Relaxed structures: MgZnAs2O7

In MgZnAs2O7, every Zn atom was replaced by Cd or Hg. Each began in the structure of MgZnAs2O7, and the atoms and the lattice relaxed within its symmetry.

MgZnAs2O7 (C2), relaxed in PBEsol (VASP):
{"group": "C2", "cell": {"a": 10.395, "b": 8.626, "c": 6.388, "beta": 114.97}, "sites": [["As", "4c", 0.1932, 0.2507, 0.937], ["As", "4c", 0.2062, 0.7496, 0.4823], ["Mg", "2a", 0, 0.5634, 0], ["Mg", "2b", 0, 0.4433, 0.5], ["O", "4c", 0.0998, 0.4198, 0.8598], ["O", "4c", 0.1016, 0.0781, 0.8569], ["O", "4c", 0.108, 0.5878, 0.3798], ["O", "4c", 0.1123, 0.9152, 0.383], ["O", "4c", 0.1308, 0.7502, 0.0087], ["O", "4c", 0.1453, 0.2522, 0.5763], ["O", "4c", 0.1993, 0.2458, 0.2233], ["Zn", "2a", 0, 0.9427, 0], ["Zn", "2b", 0, 0.0519, 0.5]]}

MgCdAs2O7 (C2), held on the lattice of MgZnAs2O7, relaxed in PBEsol (VASP):
{"group": "C2", "cell": {"a": 10.395, "b": 8.626, "c": 6.388, "beta": 114.97}, "sites": [["As", "4c", 0.197, 0.2532, 0.9442], ["As", "4c", 0.2114, 0.7475, 0.4871], ["Cd", "2a", 0, 0.9519, 0], ["Cd", "2b", 0, 0.0536, 0.5], ["Mg", "2a", 0, 0.5632, 0], ["Mg", "2b", 0, 0.4461, 0.5], ["O", "4c", 0.0939, 0.4153, 0.86], ["O", "4c", 0.1092, 0.5894, 0.3809], ["O", "4c", 0.1265, 0.7447, 0.9817], ["O", "4c", 0.1269, 0.9153, 0.3874], ["O", "4c", 0.1313, 0.0704, 0.8726], ["O", "4c", 0.1482, 0.2622, 0.5871], ["O", "4c", 0.1865, 0.2447, 0.221]]}
